Relaxed structures: MoB2

The amount of Re in MoB2 was varied, by putting it in place of one Mo atom in cells of 24 and 12 atoms. In each cell the atoms and the lattice relaxed.

Re substituting for Mo in MoB2 (R-3m), 12.5% Re, relaxed in PBEsol (VASP):
{"group": "R3m", "cell": {"a": 6.001, "c": 20.753}, "sites": [["B", "3a", 0, 0, 0.1681], ["B", "3a", 0, 0, 0.3182], ["B", "3a", 0, 0, 0.6822], ["B", "3a", 0, 0, 0.8321], ["B", "9b", 0.0001, 0.5001, 0.3177], ["B", "9b", 0.0001, 0.5001, 0.1681], ["B", "9b", 0.0006, 0.5003, 0.8317], ["B", "9b", 0.1668, 0.3336, 0.0153], ["Mo", "3a", 0, 0, 0.4249], ["Mo", "9b", 0.0009, 0.5004, 0.4243], ["Mo", "9b", 0.1668, 0.3336, 0.9089], ["Re", "3a", 0, 0, 0.5766]]}
